Relaxed structures: MgLaNi2P2

In MgLaNi2P2, every La atom was replaced by Ca, Y or Lu. Each began in the structure of MgLaNi2P2, and the atoms and the lattice relaxed within its symmetry.

MgLaNi2P2 (P-3m1), relaxed in LDA (GPAW):
{"group": "P-3m1", "cell": {"a": 3.928, "c": 6.825}, "sites": [["La", "1a", 0, 0, 0], ["Mg", "1b", 0, 0, 0.5], ["Ni", "2d", "1/3", "2/3", 0.331], ["P", "2d", "1/3", "2/3", 0.7139]]}

MgLaNi2P2 (P-3m1), relaxed in HSEsol (our DFT code):
{"group": "P-3m1", "cell": {"a": 3.971, "c": 6.784}, "sites": [["La", "1a", 0, 0, 0], ["Mg", "1b", 0, 0, 0.5], ["Ni", "2d", "1/3", "2/3", 0.3353], ["P", "2d", "1/3", "2/3", 0.7113]]}

MgCaNi2P2 (P-3m1), relaxed in PBEsol (our DFT code):
{"group": "P-3m1", "cell": {"a": 3.942, "c": 6.643}, "sites": [["Ca", "1a", 0, 0, 0], ["Mg", "1b", 0, 0, 0.5], ["Ni", "2d", "1/3", "2/3", 0.3268], ["P", "2d", "1/3", "2/3", 0.7152]]}

MgCaNi2P2 (P-3m1), relaxed in r2SCAN+rVV10 (our DFT code):
{"group": "P-3m1", "cell": {"a": 3.944, "c": 6.711}, "sites": [["Ca", "1a", 0, 0, 0], ["Mg", "1b", 0, 0, 0.5], ["Ni", "2d", "1/3", "2/3", 0.3275], ["P", "2d", "1/3", "2/3", 0.7144]]}

MgCaNi2P2 (P-3m1), relaxed in HSEsol (our DFT code):
{"group": "P-3m1", "cell": {"a": 3.945, "c": 6.582}, "sites": [["Ca", "1a", 0, 0, 0], ["Mg", "1b", 0, 0, 0.5], ["Ni", "2d", "1/3", "2/3", 0.3343], ["P", "2d", "1/3", "2/3", 0.7103]]}

MgCaNi2P2 (P-3m1), relaxed in HSE06 (our DFT code):
{"group": "P-3m1", "cell": {"a": 3.978, "c": 6.655}, "sites": [["Ca", "1a", 0, 0, 0], ["Mg", "1b", 0, 0, 0.5], ["Ni", "2d", "1/3", "2/3", 0.3347], ["P", "2d", "1/3", "2/3", 0.71]]}

MgYNi2P2 (P-3m1), relaxed in PBEsol (our DFT code):
{"group": "P-3m1", "cell": {"a": 3.81, "c": 7.277}, "sites": [["Mg", "1b", 0, 0, 0.5], ["Ni", "2d", "1/3", "2/3", 0.2768], ["P", "2d", "1/3", "2/3", 0.7438], ["Y", "1a", 0, 0, 0]]}

MgYNi2P2 (P-3m1), relaxed in r2SCAN+rVV10 (our DFT code):
{"group": "P-3m1", "cell": {"a": 3.816, "c": 7.351}, "sites": [["Mg", "1b", 0, 0, 0.5], ["Ni", "2d", "1/3", "2/3", 0.2751], ["P", "2d", "1/3", "2/3", 0.7414], ["Y", "1a", 0, 0, 0]]}

MgYNi2P2 (P-3m1), relaxed in HSEsol (our DFT code):
{"group": "P-3m1", "cell": {"a": 3.806, "c": 7.205}, "sites": [["Mg", "1b", 0, 0, 0.5], ["Ni", "2d", "1/3", "2/3", 0.279], ["P", "2d", "1/3", "2/3", 0.7426], ["Y", "1a", 0, 0, 0]]}

MgYNi2P2 (P-3m1), relaxed in HSE06 (our DFT code):
{"group": "P-3m1", "cell": {"a": 3.835, "c": 7.277}, "sites": [["Mg", "1b", 0, 0, 0.5], ["Ni", "2d", "1/3", "2/3", 0.2784], ["P", "2d", "1/3", "2/3", 0.7429], ["Y", "1a", 0, 0, 0]]}

MgLuNi2P2 (P-3m1), relaxed in LDA (GPAW):
{"group": "P-3m1", "cell": {"a": 3.756, "c": 7.088}, "sites": [["Lu", "1a", 0, 0, 0], ["Mg", "1b", 0, 0, 0.5], ["Ni", "2d", "1/3", "2/3", 0.2699], ["P", "2d", "1/3", "2/3", 0.7498]]}

MgLuNi2P2 (P-3m1), relaxed in r2SCAN+rVV10 (our DFT code):
{"group": "P-3m1", "cell": {"a": 3.785, "c": 7.288}, "sites": [["Lu", "1a", 0, 0, 0], ["Mg", "1b", 0, 0, 0.5], ["Ni", "2d", "1/3", "2/3", 0.2656], ["P", "2d", "1/3", "2/3", 0.748]]}

MgLuNi2P2 (P-3m1), relaxed in HSEsol (our DFT code):
{"group": "P-3m1", "cell": {"a": 3.781, "c": 7.169}, "sites": [["Lu", "1a", 0, 0, 0], ["Mg", "1b", 0, 0, 0.5], ["Ni", "2d", "1/3", "2/3", 0.2706], ["P", "2d", "1/3", "2/3", 0.7478]]}

MgLuNi2P2 (P-3m1), held on the lattice of MgLaNi2P2, relaxed in r2SCAN (our DFT code):
{"group": "P-3m1", "cell": {"a": 3.973, "c": 7.028}, "sites": [["Lu", "1a", 0, 0, 0], ["Mg", "1b", 0, 0, 0.5], ["Ni", "2d", "1/3", "2/3", 0.2709], ["P", "2d", "1/3", "2/3", 0.7466]]}

MgLuNi2P2 (P-3m1), held on the lattice of MgLaNi2P2, relaxed in r2SCAN+rVV10 (our DFT code):
{"group": "P-3m1", "cell": {"a": 3.969, "c": 6.968}, "sites": [["Lu", "1a", 0, 0, 0], ["Mg", "1b", 0, 0, 0.5], ["Ni", "2d", "1/3", "2/3", 0.2729], ["P", "2d", "1/3", "2/3", 0.746]]}

MgLuNi2P2 (P-3m1), held on the lattice of MgLaNi2P2, relaxed in HSEsol (our DFT code):
{"group": "P-3m1", "cell": {"a": 3.971, "c": 6.784}, "sites": [["Lu", "1a", 0, 0, 0], ["Mg", "1b", 0, 0, 0.5], ["Ni", "2d", "1/3", "2/3", 0.2838], ["P", "2d", "1/3", "2/3", 0.7441]]}
